Relaxed structures: MoSeTe

Biaxial strain was applied to MoSeTe in the (001) plane. Positive strain is tensile. Indices refer to the conventional cell of the ordered crystal (Pm). The atoms and the rest of the lattice relaxed, so that the only stress is the imposed one.

MoSeTe (Pm), relaxed in r2SCAN+D3(BJ) (VASP):
{"group": "Pm", "cell": {"a": 6.075, "b": 3.392, "c": 13.571, "beta": 91.55}, "sites": [["Mo", "1a", 0.1888, 0, 0.005], ["Mo", "1a", 0.6913, 0, 0.495], ["Mo", "1b", 0.3085, 0.5, 0.4827], ["Mo", "1b", 0.8161, 0.5, 0.0181], ["Se", "1a", 0.0818, 0, 0.5871], ["Se", "1a", 0.4108, 0, 0.3543], ["Se", "1b", 0.4307, 0.5, 0.105], ["Se", "1b", 0.9126, 0.5, 0.3917], ["Te", "1a", 0.5694, 0, 0.897], ["Te", "1a", 0.9313, 0, 0.1648], ["Te", "1b", 0.0725, 0.5, 0.8583], ["Te", "1b", 0.5861, 0.5, 0.6411]]}

MoSeTe (Pm), relaxed in rev-vdW-DF2 (Quantum ESPRESSO):
{"group": "Pm", "cell": {"a": 6.094, "b": 3.395, "c": 13.554, "beta": 91.4}, "sites": [["Mo", "1a", 0.1867, 0, 0.0051], ["Mo", "1a", 0.6922, 0, 0.4948], ["Mo", "1b", 0.3093, 0.5, 0.4821], ["Mo", "1b", 0.8156, 0.5, 0.0186], ["Se", "1a", 0.0817, 0, 0.5871], ["Se", "1a", 0.4142, 0, 0.3526], ["Se", "1b", 0.4293, 0.5, 0.1054], ["Se", "1b", 0.9152, 0.5, 0.3914], ["Te", "1a", 0.5688, 0, 0.8964], ["Te", "1a", 0.9297, 0, 0.1676], ["Te", "1b", 0.0716, 0.5, 0.8557], ["Te", "1b", 0.5856, 0.5, 0.6432]]}

MoSeTe (Pm), -0.5% biaxial strain in the (001) plane, relaxed in r2SCAN+D3(BJ) (VASP):
{"group": "Pm", "cell": {"a": 6.045, "b": 3.374, "c": 13.653, "beta": 91.55}, "sites": [["Mo", "1a", 0.1891, 0, 0.0046], ["Mo", "1a", 0.6914, 0, 0.4954], ["Mo", "1b", 0.3082, 0.5, 0.4831], ["Mo", "1b", 0.8161, 0.5, 0.0177], ["Se", "1a", 0.0816, 0, 0.5874], ["Se", "1a", 0.4105, 0, 0.3551], ["Se", "1b", 0.4311, 0.5, 0.1049], ["Se", "1b", 0.9124, 0.5, 0.3918], ["Te", "1a", 0.5694, 0, 0.8965], ["Te", "1a", 0.9319, 0, 0.164], ["Te", "1b", 0.0724, 0.5, 0.8584], ["Te", "1b", 0.5861, 0.5, 0.6411]]}

MoSeTe (Pm), -0.5% biaxial strain in the (001) plane, relaxed in rev-vdW-DF2 (Quantum ESPRESSO):
{"group": "Pm", "cell": {"a": 6.063, "b": 3.379, "c": 13.643, "beta": 91.35}, "sites": [["Mo", "1a", 0.1871, 0, 0.0049], ["Mo", "1a", 0.6921, 0, 0.495], ["Mo", "1b", 0.309, 0.5, 0.4824], ["Mo", "1b", 0.8157, 0.5, 0.0183], ["Se", "1a", 0.0811, 0, 0.5873], ["Se", "1a", 0.4138, 0, 0.3533], ["Se", "1b", 0.4296, 0.5, 0.1055], ["Se", "1b", 0.9149, 0.5, 0.3914], ["Te", "1a", 0.5692, 0, 0.8961], ["Te", "1a", 0.9301, 0, 0.1668], ["Te", "1b", 0.0721, 0.5, 0.856], ["Te", "1b", 0.5853, 0.5, 0.643]]}

MoSeTe (Pm), -1% biaxial strain in the (001) plane, relaxed in r2SCAN+D3(BJ) (VASP):
{"group": "Pm", "cell": {"a": 6.014, "b": 3.357, "c": 13.734, "beta": 91.48}, "sites": [["Mo", "1a", 0.1892, 0, 0.0043], ["Mo", "1a", 0.6915, 0, 0.4957], ["Mo", "1b", 0.308, 0.5, 0.4835], ["Mo", "1b", 0.8159, 0.5, 0.0174], ["Se", "1a", 0.0811, 0, 0.5878], ["Se", "1a", 0.4105, 0, 0.3558], ["Se", "1b", 0.4312, 0.5, 0.1049], ["Se", "1b", 0.9126, 0.5, 0.3919], ["Te", "1a", 0.5696, 0, 0.896], ["Te", "1a", 0.9318, 0, 0.1633], ["Te", "1b", 0.0728, 0.5, 0.8585], ["Te", "1b", 0.5858, 0.5, 0.641]]}

MoSeTe (Pm), -1% biaxial strain in the (001) plane, relaxed in rev-vdW-DF2 (Quantum ESPRESSO):
{"group": "Pm", "cell": {"a": 6.033, "b": 3.362, "c": 13.734, "beta": 91.3}, "sites": [["Mo", "1a", 0.1874, 0, 0.0045], ["Mo", "1a", 0.692, 0, 0.4953], ["Mo", "1b", 0.3088, 0.5, 0.4828], ["Mo", "1b", 0.8157, 0.5, 0.018], ["Se", "1a", 0.0806, 0, 0.5877], ["Se", "1a", 0.4137, 0, 0.3541], ["Se", "1b", 0.4299, 0.5, 0.1055], ["Se", "1b", 0.9149, 0.5, 0.3915], ["Te", "1a", 0.5694, 0, 0.8956], ["Te", "1a", 0.9302, 0, 0.1661], ["Te", "1b", 0.0724, 0.5, 0.8562], ["Te", "1b", 0.5849, 0.5, 0.6428]]}

MoSeTe (Pm), -1.5% biaxial strain in the (001) plane, relaxed in r2SCAN+D3(BJ) (VASP):
{"group": "Pm", "cell": {"a": 5.984, "b": 3.34, "c": 13.807, "beta": 91.37}, "sites": [["Mo", "1a", 0.1896, 0, 0.004], ["Mo", "1a", 0.6914, 0, 0.4959], ["Mo", "1b", 0.3076, 0.5, 0.4839], ["Mo", "1b", 0.8159, 0.5, 0.017], ["Se", "1a", 0.0803, 0, 0.5882], ["Se", "1a", 0.4106, 0, 0.3564], ["Se", "1b", 0.4313, 0.5, 0.105], ["Se", "1b", 0.9129, 0.5, 0.392], ["Te", "1a", 0.5703, 0, 0.8955], ["Te", "1a", 0.9314, 0, 0.1626], ["Te", "1b", 0.0737, 0.5, 0.8585], ["Te", "1b", 0.585, 0.5, 0.641]]}

MoSeTe (Pm), -1.5% biaxial strain in the (001) plane, relaxed in rev-vdW-DF2 (Quantum ESPRESSO):
{"group": "Pm", "cell": {"a": 6.002, "b": 3.345, "c": 13.818, "beta": 91.22}, "sites": [["Mo", "1a", 0.1877, 0, 0.0043], ["Mo", "1a", 0.6921, 0, 0.4956], ["Mo", "1b", 0.3086, 0.5, 0.4832], ["Mo", "1b", 0.8156, 0.5, 0.0176], ["Se", "1a", 0.0801, 0, 0.588], ["Se", "1a", 0.4138, 0, 0.3548], ["Se", "1b", 0.4299, 0.5, 0.1055], ["Se", "1b", 0.9151, 0.5, 0.3916], ["Te", "1a", 0.5698, 0, 0.8951], ["Te", "1a", 0.93, 0, 0.1653], ["Te", "1b", 0.0729, 0.5, 0.8563], ["Te", "1b", 0.5844, 0.5, 0.6427]]}

MoSeTe (Pm), -1.5% biaxial strain in the (001) plane, other dimensions held, relaxed in r2SCAN+D3(BJ) (VASP):
{"group": "Pm", "cell": {"a": 5.984, "b": 3.34, "c": 13.569, "beta": 91.52}, "sites": [["Mo", "1a", 0.1892, 0, 0.0041], ["Mo", "1a", 0.6916, 0, 0.4958], ["Mo", "1b", 0.3079, 0.5, 0.4834], ["Mo", "1b", 0.8157, 0.5, 0.0173], ["Se", "1a", 0.0812, 0, 0.5895], ["Se", "1a", 0.4108, 0, 0.3538], ["Se", "1b", 0.4315, 0.5, 0.1065], ["Se", "1b", 0.9127, 0.5, 0.3908], ["Te", "1a", 0.5693, 0, 0.8944], ["Te", "1a", 0.9321, 0, 0.1652], ["Te", "1b", 0.0724, 0.5, 0.8561], ["Te", "1b", 0.5857, 0.5, 0.6431]]}

MoSeTe (Pm), -1.5% biaxial strain in the (001) plane, other dimensions held, relaxed in rev-vdW-DF2 (Quantum ESPRESSO):
{"group": "Pm", "cell": {"a": 6.002, "b": 3.345, "c": 13.551, "beta": 91.35}, "sites": [["Mo", "1a", 0.1878, 0, 0.0043], ["Mo", "1a", 0.6917, 0, 0.4956], ["Mo", "1b", 0.3081, 0.5, 0.4828], ["Mo", "1b", 0.816, 0.5, 0.0178], ["Se", "1a", 0.0802, 0, 0.5896], ["Se", "1a", 0.4135, 0, 0.3521], ["Se", "1b", 0.4307, 0.5, 0.107], ["Se", "1b", 0.9145, 0.5, 0.3904], ["Te", "1a", 0.5695, 0, 0.8938], ["Te", "1a", 0.931, 0, 0.1681], ["Te", "1b", 0.0724, 0.5, 0.8534], ["Te", "1b", 0.5845, 0.5, 0.6452]]}
